Relaxed structures: Ru4Si3Ge3

In Ru4Si3Ge3, every Ru atom was replaced by Fe or Os. Each began in the structure of Ru4Si3Ge3, and the atoms and the lattice relaxed within its symmetry.

Fe4Si3Ge3 (C222), relaxed in PBEsol (GPAW):
{"group": "C222", "cell": {"a": 7.609, "b": 7.639, "c": 8.643}, "sites": [["Fe", "2a", 0, 0, 0], ["Fe", "2d", 0, 0, 0.5], ["Fe", "4j", 0, 0.5, 0.2474], ["Fe", "4k", 0.25, 0.25, 0.1266], ["Fe", "4k", 0.25, 0.25, 0.6202], ["Ge", "4f", 0.1762, 0.5, 0.5], ["Ge", "8l", 0.2142, 0.0648, 0.833], ["Si", "4g", 0, 0.3251, 0], ["Si", "8l", 0.0673, 0.2206, 0.3388]]}

Os4Si3Ge3 (C222), unstable to distortion according to a learned potential, relaxed in PBEsol (GPAW):
{"group": "C222", "cell": {"a": 8.019, "b": 8.052, "c": 9.07}, "sites": [["Ge", "4f", 0.1685, 0.5, 0.5], ["Ge", "8l", 0.2135, 0.0693, 0.8334], ["Os", "2a", 0, 0, 0], ["Os", "2d", 0, 0, 0.5], ["Os", "4j", 0, 0.5, 0.247], ["Os", "4k", 0.25, 0.25, 0.1273], ["Os", "4k", 0.25, 0.25, 0.6191], ["Si", "4g", 0, 0.3306, 0], ["Si", "8l", 0.0723, 0.2202, 0.3407]]}
